Crystal record: Ru4ZrGe3 (Im-3m)

Ru4ZrGe3 was built from RuSn (Pm-3m) by replacing Sn by Ge, then replacing 25% of the Ge by Zr in an ordered pattern.

r2SCAN: meta-GGA DFT, gave the structure
HSE06: hybrid DFT, relaxed for itself
PBEsol: plane-wave DFT, relaxed for itself

Computing times, on virtual CPUs of a shared AMD EPYC server
Method | k-points | One run
r2SCAN | 9×9×9 | 34 s on 1 CPU
PBEsol | 9×9×9 | 19 s on 1 CPU
r2SCAN+D3(BJ) | 9×9×9 | 22 s on 1 CPU
HSE06 | 9×9×9 | 33 s on 12 CPUs
HSEsol | 9×9×9 | 31 s on 12 CPUs
One run is the wall time to compute the 8-atom cell from scratch, at fixed geometry with those k-points, plus any analysis of its bands, orbitals and charges, which differs between methods.

HSE06 tends to make a metal's bands too wide and its moments too large, so a GGA is often nearer to measurement. The density of states is a broadened average over interpolated bands, and can be 20% or more from the value at the Fermi level itself.

data_Ru4ZrGe3
_symmetry_space_group_name_H-M 'Im-3m'
_symmetry_Int_Tables_number 229
_cell_length_a 6.129
_cell_length_b 6.129
_cell_length_c 6.129
_cell_angle_alpha 90
_cell_angle_beta 90
_cell_angle_gamma 90
loop_
_atom_site_label
_atom_site_fract_x
_atom_site_fract_y
_atom_site_fract_z
Ru1 0.25 0.25 0.25
Zr1 0 0 0
Ge1 0 0 0.5

At 0 K, r2SCAN finds no imaginary vibration at the zone centre. Its r2SCAN energy of mixing from RuGe and RuZr in the Pm-3m structure is −44 meV/atom.

Property | Method and value
Formation energy (eV/atom) | r2SCAN gives −0.387, HSE06 gives −0.585, PBEsol gives −0.412
Volume per atom (Å³) | r2SCAN gives 14.39, HSE06 gives 14.16, PBEsol gives 14.22
Bulk modulus (GPa) | HSE06 gives 242, PBEsol gives 228
Density of states within 0.4 eV of E_F (states/eV per atom) | r2SCAN gives 0.30, HSE06 gives 0.16, PBEsol gives 0.33
Shear modulus (GPa) | HSE06 gives 103, PBEsol gives 75
Debye temperature from elasticity (K) | HSE06 gives 432, PBEsol gives 370

It has no band gap in r2SCAN. It has none in HSE06 or HSEsol either.